Tetragonal Fe2PtMn9 from first principles

Fe2PtMn9 was derived from Fe2PtNi9 (P4/mmm; itself made from Ni3Fe by substitution) by replacing Ni by Mn.

The geometry is from LDA (VASP, 500 eV cutoff) under symmetry constraints. Values from the machine-learned potential MACE-MPA-0 follow a separate relaxation.

Computing times, on virtual CPUs of a shared server
Method | k-points | One run
LDA (VASP) | 10×10×3 | 2.2 min on 4 CPUs
MACE-MPA-0 | n/a | under 1 s on 1 CPU
One run is the wall time to compute the 12-atom cell from scratch, at fixed geometry with those k-points, plus any analysis of its bands, orbitals and charges, which differs between methods.

The density of states is a broadened average over interpolated bands, and can be 20% or more from the value at the Fermi level itself. The properties listed below are for a state with no moment on Fe or Mn. The formation energy's elemental references include antiferromagnetic fcc Mn.

data_Fe2PtMn9
_symmetry_space_group_name_H-M 'P4/mmm'
_symmetry_Int_Tables_number 123
_cell_length_a 3.481
_cell_length_b 3.481
_cell_length_c 10.312
_cell_angle_alpha 90
_cell_angle_beta 90
_cell_angle_gamma 90
loop_
_atom_site_label
_atom_site_fract_x
_atom_site_fract_y
_atom_site_fract_z
Fe1 0 0 0.3365
Mn1 0 0.5 0.5
Mn2 0.5 0.5 0.3378
Mn3 0 0.5 0.1784
Mn4 0.5 0.5 0
Pt1 0 0 0

Formation energy (eV/atom): LDA gives −0.051, MACE-MPA-0 gives −0.065
Volume per atom (Å³): LDA gives 10.41, MACE-MPA-0 gives 11.79
Bulk modulus (GPa): MACE-MPA-0 gives 125
Density of states within 0.4 eV of E_F (states/eV per atom): LDA gives 1.44

It has no band gap in LDA, and the states at the Fermi level are mainly Mn d.

At 0 K, MACE-MPA-0 finds no imaginary vibration in a supercell of 48 atoms.